Relaxed structures: Ni2MnSb

Biaxial strain was applied to Ni2MnSb in the (001) plane. Positive strain is tensile. Indices refer to the conventional cell of the ordered crystal (Pm-3m). The atoms and the rest of the lattice relaxed, so that the only stress is the imposed one.

Ni2MnSb (Pm-3m), -1.2% biaxial strain in the (001) plane, spin-polarized, relaxed in PBEsol (VASP):
{"group": "P4/mmm", "cell": {"a": 5.973, "c": 6.16}, "sites": [["Mn", "1c", 0.5, 0.5, 0], ["Mn", "1d", 0.5, 0.5, 0.5], ["Mn", "2e", 0, 0.5, 0.5], ["Ni", "8r", 0.2678, 0.2678, 0.2694], ["Sb", "1a", 0, 0, 0], ["Sb", "1b", 0, 0, 0.5], ["Sb", "2f", 0, 0.5, 0]]}

Ni2MnSb (Pm-3m), -2.4% biaxial strain in the (001) plane, spin-polarized, relaxed in PBEsol (VASP):
{"group": "P4/mmm", "cell": {"a": 5.901, "c": 6.275}, "sites": [["Mn", "1c", 0.5, 0.5, 0], ["Mn", "1d", 0.5, 0.5, 0.5], ["Mn", "2e", 0, 0.5, 0.5], ["Ni", "8r", 0.2671, 0.2671, 0.27], ["Sb", "1a", 0, 0, 0], ["Sb", "1b", 0, 0, 0.5], ["Sb", "2f", 0, 0.5, 0]]}

Ni2MnSb (Pm-3m), -3.6% biaxial strain in the (001) plane, spin-polarized, relaxed in PBEsol (VASP):
{"group": "P4/mmm", "cell": {"a": 5.828, "c": 6.401}, "sites": [["Mn", "1c", 0.5, 0.5, 0], ["Mn", "1d", 0.5, 0.5, 0.5], ["Mn", "2e", 0, 0.5, 0.5], ["Ni", "8r", 0.2665, 0.2665, 0.27], ["Sb", "1a", 0, 0, 0], ["Sb", "1b", 0, 0, 0.5], ["Sb", "2f", 0, 0.5, 0]]}

Ni2MnSb (Pm-3m), -3.6% biaxial strain in the (001) plane, other dimensions held, spin-polarized, relaxed in PBEsol (VASP):
{"group": "P4/mmm", "cell": {"a": 5.828, "c": 6.046}, "sites": [["Mn", "1c", 0.5, 0.5, 0], ["Mn", "1d", 0.5, 0.5, 0.5], ["Mn", "2e", 0, 0.5, 0.5], ["Ni", "8r", 0.2664, 0.2664, 0.2679], ["Sb", "1a", 0, 0, 0], ["Sb", "1b", 0, 0, 0.5], ["Sb", "2f", 0, 0.5, 0]]}
